Relaxed structures: Hf2IrPtSi2

In Hf2IrPtSi2, one Pt atom in 4 was replaced by Cu, Ag or Au. All runs used one cell of 24 atoms, in which the atoms and the lattice relaxed.

Hf2IrPtSi2 (Pmc21), relaxed in PBEsol (VASP):
{"group": "Pmc2_1", "cell": {"a": 3.877, "b": 7.434, "c": 6.492}, "sites": [["Hf", "2a", 0, 0.4269, 0.5247], ["Hf", "2b", 0.5, 0.0713, 0.4785], ["Ir", "2a", 0, 0.1882, 0.1455], ["Pt", "2b", 0.5, 0.3173, 0.848], ["Si", "2a", 0, 0.1228, 0.7703], ["Si", "2b", 0.5, 0.3657, 0.233]]}

Hf2IrPtSi2 (Pmc21), relaxed in revTPSS (VASP):
{"group": "Pmc2_1", "cell": {"a": 3.874, "b": 7.441, "c": 6.488}, "sites": [["Hf", "2a", 0, 0.4271, 0.525], ["Hf", "2b", 0.5, 0.0713, 0.4781], ["Ir", "2a", 0, 0.1886, 0.1451], ["Pt", "2b", 0.5, 0.3166, 0.8488], ["Si", "2a", 0, 0.1224, 0.7699], ["Si", "2b", 0.5, 0.3662, 0.2333]]}

Cu substituting for Pt in Hf2IrPtSi2 (Pmc21), 1 in 4, relaxed in PBEsol (VASP):
24
Lattice="-3.8547 0.0093 -6.4895 3.8547 0.0093 -6.4895 3.8547 -7.4323 0.0106" pbc="T T T"
Si 3.888 -6.49 -11.481
Si 1.927 -2.707 -11.24
Ir -0.011 -1.377 -10.672
Hf 3.87 -4.234 -9.894
Hf 1.927 -6.895 -9.577
Pt 1.927 -2.34 -8.761
Si 0.011 -0.891 -8.233
Si 1.927 -4.693 -7.994
Ir 0.009 -6.009 -7.405
Ir 3.846 -6.009 -7.405
Hf 0.001 -3.171 -6.655
Hf 3.854 -3.171 -6.655
Hf -1.927 -0.545 -6.342
Hf 1.927 -0.527 -6.321
Cu 1.927 -5.097 -5.527
Pt 5.782 -5.072 -5.482
Si 3.822 -6.5 -4.991
Si 1.927 -2.755 -4.781
Ir 0.011 -1.386 -4.182
Hf 3.84 -4.244 -3.404
Hf 1.927 -6.886 -3.112
Pt 1.927 -2.35 -2.244
Si -0.011 -0.901 -1.743
Si 1.927 -4.716 -1.518

Ag substituting for Pt in Hf2IrPtSi2 (Pmc21), 1 in 4, relaxed in PBEsol (VASP):
24
Lattice="-3.8671 0.0147 -6.5095 3.8671 0.0147 -6.5095 3.8671 -7.4762 0.0168" pbc="T T T"
Si 3.848 -6.564 -11.497
Si 1.934 -2.718 -11.281
Ir 0.004 -1.388 -10.694
Hf 3.866 -4.252 -9.917
Hf 1.934 -6.932 -9.588
Pt 1.934 -2.348 -8.785
Si 0.005 -0.89 -8.258
Si 1.934 -4.714 -8.06
Ir 0.001 -6.045 -7.433
Ir 3.866 -6.045 -7.433
Hf -0.013 -3.162 -6.685
Hf 3.88 -3.162 -6.685
Hf -1.934 -0.551 -6.355
Hf 1.934 -0.522 -6.368
Ag 1.934 -5.096 -5.517
Pt 5.801 -5.088 -5.506
Si 3.886 -6.579 -4.987
Si 1.934 -2.685 -4.77
Ir -0.004 -1.403 -4.184
Hf 3.868 -4.267 -3.408
Hf 1.934 -6.937 -3.096
Pt 1.934 -2.366 -2.249
Si -0.005 -0.905 -1.748
Si 1.934 -4.742 -1.522

Au substituting for Pt in Hf2IrPtSi2 (Pmc21), 1 in 4, relaxed in PBEsol (VASP):
24
Lattice="-3.8688 0.0108 -6.51 3.8688 0.0108 -6.51 3.8688 -7.4705 0.0124" pbc="T T T"
Si 3.844 -6.567 -11.501
Si 1.934 -2.725 -11.287
Ir 0.008 -1.393 -10.697
Hf 3.866 -4.261 -9.921
Hf 1.934 -6.927 -9.596
Pt 1.934 -2.355 -8.783
Si 0.001 -0.898 -8.261
Si 1.934 -4.717 -8.065
Ir 0.003 -6.048 -7.436
Ir 3.866 -6.048 -7.436
Hf -0.013 -3.165 -6.684
Hf 3.882 -3.165 -6.684
Hf -1.934 -0.548 -6.358
Hf 1.934 -0.525 -6.378
Au 1.934 -5.076 -5.503
Pt 5.803 -5.091 -5.515
Si 3.893 -6.578 -4.991
Si 1.934 -2.67 -4.768
Ir -0.008 -1.403 -4.187
Hf 3.871 -4.272 -3.411
Hf 1.934 -6.931 -3.096
Pt 1.934 -2.373 -2.261
Si -0.001 -0.909 -1.751
Si 1.934 -4.74 -1.52

Au substituting for Pt in Hf2IrPtSi2 (Pmc21), 1 in 4, relaxed in revTPSS (VASP):
24
Lattice="-3.8641 0.0107 -6.5062 3.8641 0.0107 -6.5062 3.8641 -7.4798 0.0122" pbc="T T T"
Si 3.84 -6.579 -11.491
Si 1.932 -2.733 -11.282
Ir 0.008 -1.397 -10.689
Hf 3.863 -4.266 -9.917
Hf 1.932 -6.936 -9.587
Pt 1.932 -2.352 -8.784
Si 0.001 -0.897 -8.254
Si 1.932 -4.718 -8.063
Ir 0.003 -6.054 -7.431
Ir 3.861 -6.054 -7.431
Hf -0.012 -3.17 -6.681
Hf 3.876 -3.17 -6.681
Hf -1.932 -0.55 -6.351
Hf 1.932 -0.527 -6.371
Au 1.932 -5.089 -5.506
Pt 5.796 -5.104 -5.517
Si 3.888 -6.589 -4.985
Si 1.932 -2.678 -4.767
Ir -0.008 -1.408 -4.183
Hf 3.865 -4.277 -3.411
Hf 1.932 -6.938 -3.089
Pt 1.932 -2.369 -2.265
Si -0.001 -0.908 -1.747
Si 1.932 -4.74 -1.52
